Relaxed structures: BaPtAl2

In BaPtAl2, every Ba atom was replaced by Ca or Eu. Each began in the structure of BaPtAl2, and the atoms and the lattice relaxed within its symmetry.

BaPtAl2 (Cmcm), relaxed in HSEsol:
{"group": "Cmcm", "cell": {"a": 4.241, "b": 12.283, "c": 7.3}, "sites": [["Al", "8f", 0, 0.3103, 0.5616], ["Ba", "4c", 0, 0.0428, 0.75], ["Pt", "4c", 0, 0.2192, 0.25]]}

BaPtAl2 (Cmcm), relaxed in HSE06:
{"group": "Cmcm", "cell": {"a": 4.266, "b": 12.424, "c": 7.362}, "sites": [["Al", "8f", 0, 0.3092, 0.562], ["Ba", "4c", 0, 0.0426, 0.75], ["Pt", "4c", 0, 0.2196, 0.25]]}

CaPtAl2 (Cmcm), relaxed in HSEsol:
{"group": "Cmcm", "cell": {"a": 4.169, "b": 10.451, "c": 7.166}, "sites": [["Al", "8f", 0, 0.3373, 0.5568], ["Ca", "4c", 0, 0.0589, 0.75], ["Pt", "4c", 0, 0.2167, 0.25]]}

CaPtAl2 (Cmcm), relaxed in HSE06:
{"group": "Cmcm", "cell": {"a": 4.195, "b": 10.583, "c": 7.212}, "sites": [["Al", "8f", 0, 0.3354, 0.5572], ["Ca", "4c", 0, 0.058, 0.75], ["Pt", "4c", 0, 0.217, 0.25]]}

EuPtAl2 (Cmcm), spin-polarized, relaxed in HSEsol:
{"group": "Cmcm", "cell": {"a": 4.194, "b": 11.074, "c": 7.211}, "sites": [["Al", "8f", 0, 0.3273, 0.5581], ["Eu", "4c", 0, 0.0525, 0.75], ["Pt", "4c", 0, 0.2182, 0.25]]}

EuPtAl2 (Cmcm), spin-polarized, relaxed in HSE06:
{"group": "Cmcm", "cell": {"a": 4.221, "b": 11.272, "c": 7.27}, "sites": [["Al", "8f", 0, 0.3243, 0.5589], ["Eu", "4c", 0, 0.051, 0.75], ["Pt", "4c", 0, 0.2186, 0.25]]}

CaPtAl2 (Cmcm), held on the lattice of BaPtAl2, relaxed in PBEsol:
{"group": "Cmcm", "cell": {"a": 4.251, "b": 12.158, "c": 7.327}, "sites": [["Al", "8f", 0, 0.317, 0.5585], ["Ca", "4c", 0, 0.0522, 0.75], ["Pt", "4c", 0, 0.2153, 0.25]]}

CaPtAl2 (Cmcm), held on the lattice of BaPtAl2, relaxed in HSEsol:
{"group": "Cmcm", "cell": {"a": 4.244, "b": 12.28, "c": 7.298}, "sites": [["Al", "8f", 0, 0.313, 0.5596], ["Ca", "4c", 0, 0.0519, 0.75], ["Pt", "4c", 0, 0.2128, 0.25]]}

CaPtAl2 (Cmcm), held on the lattice of BaPtAl2, relaxed in HSE06:
{"group": "Cmcm", "cell": {"a": 4.27, "b": 12.425, "c": 7.36}, "sites": [["Al", "8f", 0, 0.312, 0.56], ["Ca", "4c", 0, 0.0519, 0.75], ["Pt", "4c", 0, 0.2135, 0.25]]}
